Crystal record: Pb3In2O6 (I4/mmm)

The starting structure is that of Ba3In2O6 (I4/mmm), with Ba replaced by Pb.

Our DFT code relaxed the cell in r2SCAN, with our DFT code's soft PAW datasets, plane waves to 500 eV, Gaussian smearing of 0.02 eV. That geometry also served for the hybrid HSE06 (our DFT code). A copy was also relaxed with PBEsol (our DFT code).

Computing times, on virtual CPUs of a shared Intel Xeon (Granite Rapids) server
Method | k-points | One run
r2SCAN (our DFT code) | 6×6×6 | 44 s on 1 CPU
r2SCAN (VASP) | 6×6×6 | not given
PBEsol (our DFT code) | 6×6×6 | 18 s on 1 CPU
r2SCAN (our DFT code, second run) | 6×6×6 | 52 s on 1 CPU
HSE06 (our DFT code) | 3×3×3 | 94 s on 2 CPUs
One run is the wall time to compute the 11-atom cell from scratch, at fixed geometry with those k-points, plus any analysis of its bands, orbitals and charges, which differs between methods.

A machine-learned potential finds that this structure, once disturbed, distorts and gains at least 72 meV per atom. Spin-orbit coupling is left out of the properties listed below, though the crystal holds Pb. In r2SCAN, the conduction edge lies off the points of symmetry and was only roughly located, which at times puts the electron mass 10% or more off. In r2SCAN, the valence edge lies off the points of symmetry and was only roughly located, which at times puts the hole mass 10% or more off.

The crystal is tetragonal (I4/mmm). Its primitive cell in extended XYZ format, in Å:
11
Lattice="0 -4.1226 0 -4.1226 0 0 2.0613 -2.0613 -10.3721" pbc="T T T"
O 0 -4.123 -4.214
O -2.061 -2.061 -6.159
O 0 -2.061 -1.689
O -2.061 -4.123 -1.689
O -2.061 -4.123 -8.683
O 0 -2.061 -8.683
In 0 -4.123 -2.105
In -2.061 -2.061 -8.267
Pb 0 -4.123 -6.498
Pb -2.061 -2.061 -3.875
Pb -2.061 -2.061 0

In has 5 O at 2.10 to 2.11 Å.

Property | Method and value
Band gap (eV) | r2SCAN gives 1.63, HSE06 gives 2.21, PBEsol gives 1.21
Formation energy (eV/atom) | r2SCAN gives −1.282, PBEsol gives −1.146
Volume per atom (Å³) | r2SCAN gives 16.03, PBEsol gives 15.86
Harmonic-mean electron mass (m_e) | r2SCAN gives 0.488, PBEsol gives 0.462
Harmonic-mean hole mass (m_e) | r2SCAN gives 1.38, PBEsol gives 1.18
Highest TO phonon at Γ (cm⁻¹) | PBEsol gives 581

In r2SCAN the gap is direct; the valence edge is mainly O p and Pb s; the conduction edge is mainly Pb p and O p.

At 0 K, PBEsol finds it unstable, with imaginary vibration at the zone centre (down to 144i cm⁻¹).